Relaxed structures: Zn3Cd5S8

In Zn3Cd5S8, every Cd atom was replaced by Mg, Hg or Pb. Each began in the structure of Zn3Cd5S8, and the atoms and the lattice relaxed within its symmetry.

Mg5Zn3S8 (Pm), relaxed in HSE06 (VASP):
{"group": "Pm", "cell": {"a": 6.84, "b": 3.94, "c": 13.026, "beta": 100.14}, "sites": [["Mg", "1a", 0.8299, 0, 0.4986], ["Mg", "1b", 0.0817, 0.5, 0.7507], ["Mg", "1b", 0.338, 0.5, 0.5021], ["Mg", "1b", 0.4998, 0.5, 0.0004], ["Mg", "1b", 0.9186, 0.5, 0.2489], ["S", "1a", 0.3457, 0, 0.0636], ["S", "1a", 0.5246, 0, 0.5688], ["S", "1a", 0.7603, 0, 0.3081], ["S", "1a", 0.9322, 0, 0.8159], ["S", "1b", 0.0206, 0.5, 0.5606], ["S", "1b", 0.2788, 0.5, 0.3103], ["S", "1b", 0.4427, 0.5, 0.8098], ["S", "1b", 0.8601, 0.5, 0.0585], ["Zn", "1a", 0.4136, 0, 0.248], ["Zn", "1a", 0.5863, 0, 0.7528], ["Zn", "1a", 0.9994, 0, 0.0001]]}

Mg5Zn3S8 (Pm), relaxed in PBEsol (VASP):
{"group": "Pm", "cell": {"a": 6.811, "b": 3.914, "c": 12.962, "beta": 100.23}, "sites": [["Mg", "1a", 0.8286, 0, 0.4978], ["Mg", "1b", 0.0813, 0.5, 0.751], ["Mg", "1b", 0.3395, 0.5, 0.5023], ["Mg", "1b", 0.4999, 0.5, 0.0007], ["Mg", "1b", 0.9196, 0.5, 0.2485], ["S", "1a", 0.3428, 0, 0.0641], ["S", "1a", 0.5263, 0, 0.5711], ["S", "1a", 0.7569, 0, 0.3066], ["S", "1a", 0.9303, 0, 0.8172], ["S", "1b", 0.0211, 0.5, 0.5602], ["S", "1b", 0.2814, 0.5, 0.3097], ["S", "1b", 0.4441, 0.5, 0.8093], ["S", "1b", 0.8619, 0.5, 0.0576], ["Zn", "1a", 0.4126, 0, 0.2471], ["Zn", "1a", 0.5868, 0, 0.754], ["Zn", "1a", 0.9991, 0, 0.0001]]}

Mg5Zn3S8 (Pm), relaxed in r2SCAN (VASP):
{"group": "Pm", "cell": {"a": 6.822, "b": 3.926, "c": 12.997, "beta": 100.18}, "sites": [["Mg", "1a", 0.8294, 0, 0.4981], ["Mg", "1b", 0.0821, 0.5, 0.7508], ["Mg", "1b", 0.3387, 0.5, 0.5024], ["Mg", "1b", 0.4992, 0.5, 0.0007], ["Mg", "1b", 0.9188, 0.5, 0.2482], ["S", "1a", 0.344, 0, 0.064], ["S", "1a", 0.5256, 0, 0.5699], ["S", "1a", 0.759, 0, 0.3073], ["S", "1a", 0.932, 0, 0.8164], ["S", "1b", 0.0208, 0.5, 0.5605], ["S", "1b", 0.2796, 0.5, 0.3102], ["S", "1b", 0.4438, 0.5, 0.8098], ["S", "1b", 0.8603, 0.5, 0.0578], ["Zn", "1a", 0.4132, 0, 0.2478], ["Zn", "1a", 0.5873, 0, 0.7535], ["Zn", "1a", 0.9986, 0, 0.9998]]}

Zn3Hg5S8 (Pm), relaxed in PBEsol (VASP):
{"group": "Pm", "cell": {"a": 6.987, "b": 3.991, "c": 13.385, "beta": 100.45}, "sites": [["Hg", "1a", 0.8221, 0, 0.4945], ["Hg", "1b", 0.0847, 0.5, 0.7533], ["Hg", "1b", 0.3436, 0.5, 0.498], ["Hg", "1b", 0.4987, 0.5, 0.001], ["Hg", "1b", 0.9211, 0.5, 0.2457], ["S", "1a", 0.3314, 0, 0.0676], ["S", "1a", 0.5305, 0, 0.5807], ["S", "1a", 0.7428, 0, 0.3032], ["S", "1a", 0.9249, 0, 0.8235], ["S", "1b", 0.025, 0.5, 0.5615], ["S", "1b", 0.2878, 0.5, 0.3054], ["S", "1b", 0.4547, 0.5, 0.8079], ["S", "1b", 0.8683, 0.5, 0.0527], ["Zn", "1a", 0.4079, 0, 0.2444], ["Zn", "1a", 0.5913, 0, 0.758], ["Zn", "1a", 0.9977, 0, 0.9999]]}

Zn3Hg5S8 (Pm), relaxed in r2SCAN (VASP):
{"group": "Pm", "cell": {"a": 7.044, "b": 4.015, "c": 13.49, "beta": 100.56}, "sites": [["Hg", "1a", 0.8215, 0, 0.4938], ["Hg", "1b", 0.0838, 0.5, 0.7535], ["Hg", "1b", 0.3433, 0.5, 0.4983], ["Hg", "1b", 0.4994, 0.5, 0.0013], ["Hg", "1b", 0.9227, 0.5, 0.2456], ["S", "1a", 0.3307, 0, 0.068], ["S", "1a", 0.5315, 0, 0.5812], ["S", "1a", 0.7423, 0, 0.3025], ["S", "1a", 0.9231, 0, 0.8238], ["S", "1b", 0.025, 0.5, 0.5615], ["S", "1b", 0.2892, 0.5, 0.3054], ["S", "1b", 0.4544, 0.5, 0.8079], ["S", "1b", 0.8693, 0.5, 0.0526], ["Zn", "1a", 0.4084, 0, 0.2442], ["Zn", "1a", 0.5898, 0, 0.7578], ["Zn", "1a", 0.998, 0, 0.9996]]}

Zn3Pb5S8 (Pm), unstable to distortion according to a learned potential, relaxed in PBEsol (VASP):
{"group": "Pm", "cell": {"a": 8.368, "b": 3.933, "c": 13.232, "beta": 108.21}, "sites": [["Pb", "1a", 0.7315, 0, 0.467], ["Pb", "1b", 0.2005, 0.5, 0.5005], ["Pb", "1b", 0.3034, 0.5, 0.2645], ["Pb", "1b", 0.4941, 0.5, 0.0349], ["Pb", "1b", 0.7008, 0.5, 0.777], ["S", "1a", 0.0774, 0, 0.5914], ["S", "1a", 0.5047, 0, 0.233], ["S", "1a", 0.738, 0, 0.0426], ["S", "1a", 0.9385, 0, 0.8205], ["S", "1b", 0.1405, 0.5, 0.06], ["S", "1b", 0.3444, 0.5, 0.8191], ["S", "1b", 0.5978, 0.5, 0.5611], ["S", "1b", 0.9065, 0.5, 0.3175], ["Zn", "1a", 0.1898, 0, 0.7777], ["Zn", "1a", 0.8043, 0, 0.2259], ["Zn", "1a", 0.9926, 0, 0.0046]]}

Zn3Pb5S8 (Pm), unstable to distortion according to a learned potential, relaxed in r2SCAN (VASP):
{"group": "Pm", "cell": {"a": 8.496, "b": 3.959, "c": 13.404, "beta": 108.42}, "sites": [["Pb", "1a", 0.7412, 0, 0.4702], ["Pb", "1b", 0.0744, 0.5, 0.7792], ["Pb", "1b", 0.3079, 0.5, 0.5], ["Pb", "1b", 0.5357, 0.5, 0.0306], ["Pb", "1b", 0.9527, 0.5, 0.2622], ["S", "1a", 0.3035, 0, 0.0434], ["S", "1a", 0.5189, 0, 0.5905], ["S", "1a", 0.7239, 0, 0.2304], ["S", "1a", 0.8831, 0, 0.8225], ["S", "1b", 0.4072, 0.5, 0.3159], ["S", "1b", 0.4778, 0.5, 0.8167], ["S", "1b", 0.921, 0.5, 0.0609], ["S", "1b", 0.9605, 0.5, 0.5657], ["Zn", "1a", 0.0129, 0, 0.0062], ["Zn", "1a", 0.4207, 0, 0.2259], ["Zn", "1a", 0.591, 0, 0.7769]]}

Zn3Hg5S8 (Pm), held on the lattice of Zn3Cd5S8, relaxed in HSE06 (VASP):
{"group": "Pm", "cell": {"a": 7.026, "b": 4.021, "c": 13.42, "beta": 100.39}, "sites": [["Hg", "1a", 0.8236, 0, 0.4952], ["Hg", "1b", 0.0848, 0.5, 0.7538], ["Hg", "1b", 0.3423, 0.5, 0.4987], ["Hg", "1b", 0.4986, 0.5, 0.0012], ["Hg", "1b", 0.9213, 0.5, 0.246], ["S", "1a", 0.3329, 0, 0.067], ["S", "1a", 0.5293, 0, 0.5788], ["S", "1a", 0.7455, 0, 0.3035], ["S", "1a", 0.9255, 0, 0.8224], ["S", "1b", 0.0239, 0.5, 0.5615], ["S", "1b", 0.287, 0.5, 0.3057], ["S", "1b", 0.4536, 0.5, 0.808], ["S", "1b", 0.8671, 0.5, 0.0531], ["Zn", "1a", 0.4093, 0, 0.245], ["Zn", "1a", 0.5903, 0, 0.7572], ["Zn", "1a", 0.9975, 0, 0.9999]]}

Zn3Hg5S8 (Pm), held on the lattice of Zn3Cd5S8, relaxed in PBEsol (VASP):
{"group": "Pm", "cell": {"a": 6.952, "b": 3.974, "c": 13.289, "beta": 100.42}, "sites": [["Hg", "1a", 0.8218, 0, 0.4942], ["Hg", "1b", 0.0847, 0.5, 0.7534], ["Hg", "1b", 0.3443, 0.5, 0.4981], ["Hg", "1b", 0.499, 0.5, 0.0015], ["Hg", "1b", 0.9221, 0.5, 0.2462], ["S", "1a", 0.3308, 0, 0.0673], ["S", "1a", 0.5305, 0, 0.581], ["S", "1a", 0.7424, 0, 0.3026], ["S", "1a", 0.9246, 0, 0.8233], ["S", "1b", 0.0249, 0.5, 0.5611], ["S", "1b", 0.2885, 0.5, 0.3053], ["S", "1b", 0.4545, 0.5, 0.8079], ["S", "1b", 0.8684, 0.5, 0.0527], ["Zn", "1a", 0.4074, 0, 0.2442], ["Zn", "1a", 0.591, 0, 0.7585], ["Zn", "1a", 0.9973, 0, 0.9999]]}

Zn3Hg5S8 (Pm), held on the lattice of Zn3Cd5S8, relaxed in r2SCAN (VASP):
{"group": "Pm", "cell": {"a": 7.009, "b": 4.002, "c": 13.389, "beta": 100.47}, "sites": [["Hg", "1a", 0.8202, 0, 0.4937], ["Hg", "1b", 0.0854, 0.5, 0.7533], ["Hg", "1b", 0.3439, 0.5, 0.4984], ["Hg", "1b", 0.4984, 0.5, 0.0019], ["Hg", "1b", 0.9243, 0.5, 0.2465], ["S", "1a", 0.3287, 0, 0.0674], ["S", "1a", 0.5309, 0, 0.5818], ["S", "1a", 0.742, 0, 0.3019], ["S", "1a", 0.9246, 0, 0.8236], ["S", "1b", 0.0243, 0.5, 0.5609], ["S", "1b", 0.2902, 0.5, 0.3052], ["S", "1b", 0.4556, 0.5, 0.808], ["S", "1b", 0.8681, 0.5, 0.0525], ["Zn", "1a", 0.4083, 0, 0.2437], ["Zn", "1a", 0.592, 0, 0.7589], ["Zn", "1a", 0.9957, 0, 0.9996]]}
